Relaxed structures: Ag

In pure Ag, one Ag atom in 36 (site 2 of 2) was replaced by Sc or Ir. All runs used one cell of 36 atoms, in which the atoms and the lattice relaxed.

Sc substituting for Ag (site 2 of 2) in Ag (P63/mmc), 1 in 36, relaxed in r2SCAN:
{"group": "P-6m2", "cell": {"a": 8.732, "c": 9.494}, "sites": [["Ag", "1c", "1/3", "2/3", 0], ["Ag", "1e", "2/3", "1/3", 0], ["Ag", "3k", 0.1114, 0.2227, 0.5], ["Ag", "3k", 0.112, 0.556, 0.5], ["Ag", "3k", 0.4461, 0.223, 0.5], ["Ag", "6l", 0.334, 0.0005, 0], ["Ag", "6n", 0.222, 0.4439, 0.2491], ["Ag", "6n", 0.2233, 0.1117, 0.2516], ["Ag", "6n", 0.5557, 0.1114, 0.2505], ["Sc", "1a", 0, 0, 0]]}

Sc substituting for Ag (site 2 of 2) in Ag (P63/mmc), 1 in 36, relaxed in PBEsol:
{"group": "P-6m2", "cell": {"a": 8.621, "c": 9.387}, "sites": [["Ag", "1c", "1/3", "2/3", 0], ["Ag", "1e", "2/3", "1/3", 0], ["Ag", "3k", 0.1113, 0.2226, 0.5], ["Ag", "3k", 0.1119, 0.5559, 0.5], ["Ag", "3k", 0.4462, 0.2231, 0.5], ["Ag", "6l", 0.3339, 0.0004, 0], ["Ag", "6n", 0.222, 0.444, 0.2493], ["Ag", "6n", 0.2233, 0.1117, 0.2517], ["Ag", "6n", 0.5557, 0.1113, 0.2503], ["Sc", "1a", 0, 0, 0]]}

Ir substituting for Ag (site 2 of 2) in Ag (P63/mmc), 1 in 36, relaxed in r2SCAN:
{"group": "P-6m2", "cell": {"a": 8.716, "c": 9.412}, "sites": [["Ag", "1c", "1/3", "2/3", 0], ["Ag", "1e", "2/3", "1/3", 0], ["Ag", "3k", 0.1107, 0.5554, 0.5], ["Ag", "3k", 0.1111, 0.2222, 0.5], ["Ag", "3k", 0.4426, 0.2213, 0.5], ["Ag", "6l", 0.0002, 0.3304, 0], ["Ag", "6n", 0.2199, 0.1099, 0.2475], ["Ag", "6n", 0.2228, 0.4457, 0.2505], ["Ag", "6n", 0.5557, 0.1114, 0.2499], ["Ir", "1a", 0, 0, 0]]}

Ir substituting for Ag (site 2 of 2) in Ag (P63/mmc), 1 in 36, relaxed in PBEsol:
{"group": "P-6m2", "cell": {"a": 8.606, "c": 9.306}, "sites": [["Ag", "1c", "1/3", "2/3", 0], ["Ag", "1e", "2/3", "1/3", 0], ["Ag", "3k", 0.1109, 0.5555, 0.5], ["Ag", "3k", 0.1112, 0.2223, 0.5], ["Ag", "3k", 0.4431, 0.2216, 0.5], ["Ag", "6l", 0.3308, 0, 0], ["Ag", "6n", 0.2202, 0.1101, 0.2481], ["Ag", "6n", 0.2227, 0.4453, 0.2502], ["Ag", "6n", 0.5557, 0.1113, 0.2498], ["Ir", "1a", 0, 0, 0]]}
